Relaxed structures: Sb6SSe2Te6

In a sheet of Sb6SSe2Te6, every Sb atom was replaced by Ga, In or Bi. Each began in the structure of Sb6SSe2Te6, and the atoms and the in-plane lattice relaxed within its symmetry.

A sheet of Sb6SSe2Te6, relaxed in PBE (GPAW):
15
Lattice="7.2864 -0.0006 0 -3.6427 6.3105 0 0 0 20.2758" pbc="T T F"
Se 4.858 0 6.489
Se 1.215 2.103 6.489
S -2.428 4.207 6.671
Sb -1.231 2.132 7.929
Sb 2.463 4.207 7.929
Sb -1.231 6.281 7.929
Te -0.009 0.015 9.983
Te 3.635 2.088 9.983
Te 0.018 4.207 9.983
Sb 4.858 0 12.032
Sb 1.215 2.103 12.032
Sb -2.428 4.207 12.023
Te -1.218 2.109 13.787
Te 2.436 4.207 13.787
Te -1.217 6.305 13.787

A sheet of Sb6SSe2Te6, relaxed in PBEsol (CP2K):
15
Lattice="7.2576 -0.0006 0 -3.6282 6.2855 0 0 0 20.2758" pbc="T T F"
Se 4.838 0 6.467
Se 1.21 2.095 6.467
S -2.419 4.19 6.641
Sb -1.224 2.12 7.932
Sb 2.448 4.19 7.932
Sb -1.223 6.261 7.932
Te -0.008 0.014 9.984
Te 3.621 2.08 9.984
Te 0.017 4.19 9.984
Sb 4.838 0 12.03
Sb 1.21 2.095 12.03
Sb -2.419 4.19 12.015
Te -1.213 2.102 13.811
Te 2.427 4.19 13.811
Te -1.213 6.279 13.811

A sheet of Ga6SSe2Te6, unstable to distortion according to a learned potential, relaxed in PBE (GPAW):
15
Lattice="6.7259 -0.0006 0 -3.3625 5.8251 0 0 0 19.9586" pbc="T T F"
Se 4.484 0 6.653
Se 1.121 1.942 6.653
S -2.242 3.883 6.745
Ga -1.154 2 7.84
Ga 2.31 3.883 7.84
Ga -1.154 5.767 7.84
Te 3.368 1.95 9.887
Te -0.009 3.883 9.887
Te -3.358 5.817 9.887
Ga 4.484 0 11.78
Ga 1.121 1.942 11.78
Ga -2.242 3.883 11.759
Te -1.122 1.943 13.321
Te 2.244 3.883 13.321
Te -1.121 5.824 13.321

A sheet of In6SSe2Te6, unstable to distortion according to a learned potential, relaxed in PBE (GPAW):
15
Lattice="7.1649 -0.0006 0 -3.5819 6.2053 0 0 0 20.3952" pbc="T T F"
Se 4.777 0 6.718
Se 1.194 2.068 6.718
S -2.388 4.137 6.846
In -1.219 2.112 7.982
In 2.439 4.136 7.982
In -1.219 6.162 7.982
Te 3.583 2.069 10.077
Te -0.001 4.137 10.077
Te -3.581 6.204 10.077
In -2.388 4.137 12.049
In 4.777 0 12.073
In 1.194 2.068 12.073
Te -1.196 2.072 13.687
Te 2.393 4.136 13.687
Te -1.196 6.201 13.687

A sheet of In6SSe2Te6, unstable to distortion according to a learned potential, relaxed in PBEsol (CP2K):
15
Lattice="7.0728 -0.0006 0 -3.5359 6.1255 0 0 0 20.3952" pbc="T T F"
Se 4.715 0 6.71
Se 1.179 2.042 6.71
S -2.357 4.084 6.856
In -1.2 2.078 7.997
In 2.4 4.083 7.997
In -1.199 6.089 7.997
Te -0.002 0.004 10.08
Te 3.534 2.037 10.08
Te 0.005 4.083 10.08
In 4.715 0 12.038
In 1.179 2.042 12.038
In -2.357 4.084 12.016
Te -1.182 2.047 13.705
Te 2.364 4.083 13.705
Te -1.181 6.12 13.705

A sheet of Bi6SSe2Te6, relaxed in PBE (GPAW):
15
Lattice="7.5 -0.0006 0 -3.7495 6.4955 0 0 0 20.953" pbc="T T F"
Se 5 0 6.747
Se 1.25 2.165 6.747
S -2.5 4.33 6.926
Bi -1.265 2.192 8.201
Bi 2.531 4.33 8.201
Bi -1.265 6.469 8.201
Te -0.009 0.016 10.316
Te 3.741 2.148 10.316
Te 0.019 4.33 10.316
Bi 5 0 12.424
Bi 1.25 2.165 12.424
Bi -2.5 4.33 12.412
Te -1.254 2.172 14.191
Te 2.508 4.33 14.191
Te -1.253 6.488 14.191

A sheet of Bi6SSe2Te6, relaxed in PBEsol (CP2K):
15
Lattice="7.4523 -0.0006 0 -3.7256 6.4542 0 0 0 20.953" pbc="T T F"
Se 4.968 0 6.725
Se 1.242 2.151 6.725
S -2.484 4.303 6.9
Bi -1.255 2.174 8.209
Bi 2.51 4.302 8.209
Bi -1.254 6.432 8.209
Te -0.009 0.016 10.317
Te 3.717 2.135 10.317
Te 0.019 4.303 10.317
Bi 4.968 0 12.418
Bi 1.242 2.151 12.418
Bi -2.484 4.303 12.398
Te -1.247 2.16 14.214
Te 2.494 4.302 14.214
Te -1.246 6.446 14.214

A sheet of In6SSe2Te6, held on the lattice of Sb6SSe2Te6, relaxed in PBE (GPAW):
15
Lattice="7.2893 -0.0006 0 -3.6441 6.3131 0 0 0 20.2758" pbc="T T F"
Se 4.86 0 6.722
Se 1.215 2.104 6.722
S -2.429 4.209 6.822
In -1.247 2.161 7.944
In 2.495 4.208 7.944
In -1.247 6.257 7.944
Te 3.651 2.115 10.009
Te -0.012 4.209 10.009
Te -3.638 6.302 10.009
In 4.86 0 12.016
In 1.215 2.104 12.016
In -2.429 4.209 11.986
Te -1.216 2.106 13.563
Te 2.432 4.208 13.563
Te -1.215 6.311 13.563

A sheet of In6SSe2Te6, held on the lattice of Sb6SSe2Te6, relaxed in PBEsol (CP2K):
15
Lattice="7.2592 -0.0006 0 -3.6291 6.2869 0 0 0 20.2758" pbc="T T F"
Se 4.839 0 6.744
Se 1.21 2.095 6.744
S -2.419 4.191 6.865
In -1.238 2.145 7.972
In 2.477 4.191 7.972
In -1.238 6.237 7.972
Te 3.632 2.1 10.013
Te -0.005 4.191 10.013
Te -3.626 6.282 10.013
In -2.419 4.191 11.948
In 4.839 0 11.967
In 1.21 2.095 11.967
Te 2.419 -0.001 13.547
Te -1.21 2.096 13.547
Te 2.421 4.191 13.547
